Tetragonal NbV2Pd3 from first principles

This crystal was built from NbV2Rh3 (P4/mmm) by replacing Rh by Pd.

How was it computed?
Our DFT code relaxed the cell in r2SCAN, with our DFT code's soft PAW datasets, plane waves to 500 eV, Gaussian smearing of 0.1 eV. A copy was also relaxed with PBEsol (our DFT code).

Computing times, on virtual CPUs of a shared AMD EPYC server
Method | k-points | One run
r2SCAN (our DFT code) | 14×14×4 | 57 s on 1 CPU
PBEsol (our DFT code) | 14×14×4 | 36 s on 1 CPU
OFR2 (VASP) | 14×14×4 | not given
SCAN (VASP) | 14×14×4 | not given
HSE06 (our DFT code) | 11×11×3 | 40 s on 4 CPUs
RPA@r2SCAN (VASP) | n/a | not given
One run is the wall time to compute the 6-atom cell from scratch, at fixed geometry with those k-points, plus any analysis of its bands, orbitals and charges, which differs between methods. The RPA's time for a cell covers about twenty starts of its program, on the primitive cell and several k-meshes, which count as one run.

The plasma energy is the unscreened one, from the bands' slopes on the Fermi surface, which was sampled on a fine grid of its own, and not on the k-mesh. It is not the plasmon's energy, which is shifted by transitions between bands. Among metals that have been measured, Drude fits to optical data mostly come within 10% of such values for simple and noble metals. They are up to about 40% lower for transition metals and their compounds, and lower still for strongly correlated ones. The mean over directions is a root mean square. The resistivity is only the part that phonons cause in a perfect, ordered crystal, by the Boltzmann equation with harmonic phonons and no thermal expansion. In tests, half of 74 compounds measured 1.1 to 2 times r2SCAN's value, or 1.2 to 2.1 times PBEsol's, in part from their defects. A quarter measured more, carbides often several times as much, and a few about a third less than was computed. The mean over directions is the inverse of the mean conductivity, and is near a polycrystal's value.

Where are the atoms?
Tetragonal, P4/mmm (No. 123), with a = 2.710 Å, c = 11.943 Å
V 2g (0, 0, 0.3382)
Nb 1a (0, 0, 0)
Pd 1d (1/2, 1/2, 1/2), 2h (1/2, 1/2, 0.1798)

What does the calculation predict?
Property | Method and value
Formation energy (eV/atom) | r2SCAN gives −0.217, PBEsol gives −0.247
Volume per atom (Å³) | r2SCAN gives 14.62, PBEsol gives 14.33
Resistivity from phonons at 300 K (mean over directions), in μΩ cm | r2SCAN gives 22.1, PBEsol gives 18.3
Drude plasma energy (mean over directions), in eV | r2SCAN gives 5.74, PBEsol gives 5.68

It has no band gap in r2SCAN. It has none in HSE06 either.

What is known of its stability?
At 0 K, r2SCAN finds no imaginary vibration in a supercell of 300 atoms. The RPA's numerical error is about 5 meV per atom in a crystal with a clear gap and 15 in one without, or at times three times that, so it doesn't resolve smaller differences. In RPA@r2SCAN (VASP), at the r2SCAN geometry, this crystal's formation energy from the elements is −0.265 eV/atom.